Relaxed structures: LaSe2

Films of LaSe2 with (100) faces were cut to different thicknesses. Each has the bulk's composition, and bare surfaces. The in-plane lattice was held at the bulk's, and all atoms relaxed.

LaSe2 (Immm), relaxed in r2SCAN (VASP):
{"group": "Immm", "cell": {"a": 4.356, "b": 5.876, "c": 13.952}, "sites": [["La", "4i", 0, 0, 0.3489], ["Se", "4g", 0, 0.2972, 0], ["Se", "4j", 0, 0.5, 0.2931]]}

The (100) surface of LaSe2 (Immm), 4.3 Å film, relaxed in r2SCAN (VASP):
12
Lattice="13.9529 0 0 0 5.8753 0 0 0 15.1443" pbc="T T F"
Se 2.824 0 6.248
Se 11.129 0 6.248
Se 6.976 1.194 6.787
Se 6.976 4.681 6.787
La 2.217 2.938 6.858
La 11.736 2.938 6.858
La 4.759 0 8.286
La 9.194 0 8.286
Se 0 1.744 8.358
Se 0 4.132 8.358
Se 4.153 2.938 8.896
Se 9.8 2.938 8.896

The (100) surface of LaSe2 (Immm), 4.3 Å film, relaxed in PBEsol (VASP):
12
Lattice="13.6557 0 0 0 5.7981 0 0 0 15.1443" pbc="T T F"
Se 2.802 0 6.252
Se 10.854 0 6.252
La 2.208 2.899 6.77
La 11.448 2.899 6.77
Se 6.828 1.2 6.927
Se 6.828 4.598 6.927
Se 0 1.699 8.217
Se 0 4.099 8.217
La 4.62 0 8.374
La 9.036 0 8.374
Se 4.026 2.899 8.893
Se 9.629 2.899 8.893

The (100) surface of LaSe2 (Immm), 6.4 Å film, relaxed in r2SCAN (VASP):
18
Lattice="13.9529 0 0 0 5.8753 0 0 0 17.2885" pbc="T T F"
Se 2.677 0 6.279
Se 11.275 0 6.279
La 1.989 2.938 6.729
La 11.964 2.938 6.729
Se 6.976 1.151 6.925
Se 6.976 4.724 6.925
La 4.663 0 8.644
La 9.289 0 8.644
Se 0 1.458 8.644
Se 4.033 2.938 8.644
Se 9.92 2.938 8.644
Se 0 4.417 8.644
Se 6.976 1.151 10.363
Se 6.976 4.724 10.363
La 1.989 2.938 10.559
La 11.964 2.938 10.559
Se 2.677 0 11.009
Se 11.275 0 11.009

The (100) surface of LaSe2 (Immm), 6.4 Å film, relaxed in PBEsol (VASP):
18
Lattice="13.6557 0 0 0 5.7981 0 0 0 17.2885" pbc="T T F"
Se 2.589 0 6.317
Se 11.067 0 6.317
La 1.929 2.899 6.748
La 11.727 2.899 6.748
Se 6.828 1.155 6.975
Se 6.828 4.643 6.975
La 4.532 0 8.644
La 9.124 0 8.644
Se 0 1.423 8.644
Se 3.97 2.899 8.644
Se 9.686 2.899 8.644
Se 0 4.375 8.644
Se 6.828 1.155 10.314
Se 6.828 4.643 10.314
La 1.929 2.899 10.54
La 11.727 2.899 10.54
Se 2.589 0 10.971
Se 11.067 0 10.971

The (100) surface of LaSe2 (Immm), 8.6 Å film, relaxed in r2SCAN (VASP):
24
Lattice="13.9529 0 0 0 5.8753 0 0 0 19.4328" pbc="T T F"
Se 2.733 0 6.258
Se 11.22 0 6.258
Se 6.976 1.19 6.648
Se 6.976 4.685 6.648
La 2.164 2.938 6.722
La 11.788 2.938 6.722
La 4.852 0 8.353
La 9.101 0 8.353
Se 0 1.739 8.515
Se 0 4.136 8.515
Se 4.087 2.938 8.685
Se 9.866 2.938 8.685
Se 2.89 0 10.747
Se 11.063 0 10.747
Se 6.976 1.198 10.918
Se 6.976 4.677 10.918
La 2.125 2.938 11.08
La 11.828 2.938 11.08
La 4.812 0 12.71
La 9.141 0 12.71
Se 0 1.747 12.785
Se 0 4.128 12.785
Se 4.243 2.938 13.175
Se 9.709 2.938 13.175

The (100) surface of LaSe2 (Immm), 8.6 Å film, relaxed in PBEsol (VASP):
24
Lattice="13.6557 0 0 0 5.7981 0 0 0 19.4328" pbc="T T F"
Se 2.617 0 6.348
Se 11.039 0 6.348
Se 6.828 1.196 6.674
Se 6.828 4.602 6.674
La 2.089 2.899 6.778
La 11.567 2.899 6.778
La 4.756 0 8.393
La 8.9 0 8.393
Se 0 1.694 8.599
Se 0 4.104 8.599
Se 4.03 2.899 8.693
Se 9.626 2.899 8.693
Se 2.798 0 10.74
Se 10.858 0 10.74
Se 6.828 1.205 10.834
Se 6.828 4.593 10.834
La 2.072 2.899 11.04
La 11.584 2.899 11.04
La 4.739 0 12.655
La 8.917 0 12.655
Se 0 1.703 12.759
Se 0 4.095 12.759
Se 4.211 2.899 13.085
Se 9.445 2.899 13.085
